Relaxed structures: In5GaN4As2

In In5GaN4As2, every In atom was replaced by Al or Sb. Each began in the structure of In5GaN4As2, and the atoms and the lattice relaxed within its symmetry.

In5GaN4As2 (P31m), relaxed in r2SCAN (VASP):
{"group": "P31m", "cell": {"a": 6.511, "c": 6.027}, "sites": [["As", "2b", "1/3", "2/3", 0.6196], ["Ga", "1a", 0, 0, 0.9831], ["In", "2b", "1/3", "2/3", 0.0484], ["In", "3c", 0, 0.7171, 0.4722], ["N", "1a", 0, 0, 0.6528], ["N", "3c", 0, 0.7043, 0.1104]]}

In5GaN4As2 (P31m), relaxed in BLYP (SIESTA):
{"group": "P31m", "cell": {"a": 6.745, "c": 6.246}, "sites": [["As", "2b", "1/3", "2/3", 0.6178], ["Ga", "1a", 0, 0, 0.9857], ["In", "2b", "1/3", "2/3", 0.0426], ["In", "3c", 0, 0.716, 0.4738], ["N", "1a", 0, 0, 0.6508], ["N", "3c", 0, 0.7041, 0.1137]]}

Al5GaN4As2 (P31m), relaxed in BLYP (SIESTA):
{"group": "P31m", "cell": {"a": 6.068, "c": 5.687}, "sites": [["Al", "2b", "1/3", "2/3", 0.0577], ["Al", "3c", 0, 0.713, 0.4655], ["As", "2b", "1/3", "2/3", 0.6288], ["Ga", "1a", 0, 0, 0.9746], ["N", "1a", 0, 0, 0.5946], ["N", "3c", 0, 0.6725, 0.1271]]}

Sb5GaN4As2 (P31m), relaxed in r2SCAN (VASP):
{"group": "P31m", "cell": {"a": 5.889, "c": 8.435}, "sites": [["As", "2b", "1/3", "2/3", 0.7059], ["Ga", "1a", 0, 0, 0.93], ["N", "1a", 0, 0, 0.664], ["N", "3c", 0, 0.6702, 0.9904], ["Sb", "2b", "1/3", "2/3", 0.0926], ["Sb", "3c", 0, 0.6969, 0.5193]]}

Sb5GaN4As2 (P31m), held on the lattice of In5GaN4As2, relaxed in PBEsol (VASP):
{"group": "P31m", "cell": {"a": 6.485, "c": 6.013}, "sites": [["As", "2b", "1/3", "2/3", 0.6297], ["Ga", "1a", 0, 0, 0.0018], ["N", "1a", 0, 0, 0.6977], ["N", "3c", 0, 0.6984, 0.0838], ["Sb", "2b", "1/3", "2/3", 0.0762], ["Sb", "3c", 0, 0.7402, 0.4524]]}

Sb5GaN4As2 (P31m), held on the lattice of In5GaN4As2, relaxed in BLYP (SIESTA):
{"group": "P31m", "cell": {"a": 6.745, "c": 6.245}, "sites": [["As", "2b", "1/3", "2/3", 0.6129], ["Ga", "1a", 0, 0, 0.0068], ["N", "1a", 0, 0, 0.7081], ["N", "3c", 0, 0.7015, 0.0969], ["Sb", "2b", "1/3", "2/3", 0.0551], ["Sb", "3c", 0, 0.7396, 0.4596]]}
